Relaxed structures: NbSi3C2Ge2

In NbSi3C2Ge2, every Nb atom was replaced by Zr or Pb. Each began in the structure of NbSi3C2Ge2, and the atoms and the lattice relaxed within its symmetry.

ZrSi3C2Ge2 (P3m1), unstable to distortion according to a learned potential, relaxed in rev-vdW-DF2 (VASP):
{"group": "P3m1", "cell": {"a": 3.216, "c": 13.585}, "sites": [["C", "1b", "1/3", "2/3", 0.4887], ["C", "1c", "2/3", "1/3", 0.6696], ["Ge", "1b", "1/3", "2/3", 0.8863], ["Ge", "1c", "2/3", "1/3", 0.1638], ["Si", "1b", "1/3", "2/3", 0.7061], ["Si", "1c", "2/3", "1/3", 0.5225], ["Si", "1c", "2/3", "1/3", 0.9903], ["Zr", "1b", "1/3", "2/3", 0.3227]]}

PbSi3C2Ge2 (P3m1), unstable to distortion according to a learned potential, relaxed in rev-vdW-DF2 (VASP):
{"group": "P3m1", "cell": {"a": 3.194, "c": 15.101}, "sites": [["C", "1b", "1/3", "2/3", 0.51], ["C", "1c", "2/3", "1/3", 0.6738], ["Ge", "1b", "1/3", "2/3", 0.8698], ["Ge", "1c", "2/3", "1/3", 0.1308], ["Pb", "1b", "1/3", "2/3", 0.347], ["Si", "1b", "1/3", "2/3", 0.7072], ["Si", "1c", "2/3", "1/3", 0.5417], ["Si", "1c", "2/3", "1/3", 0.9696]]}
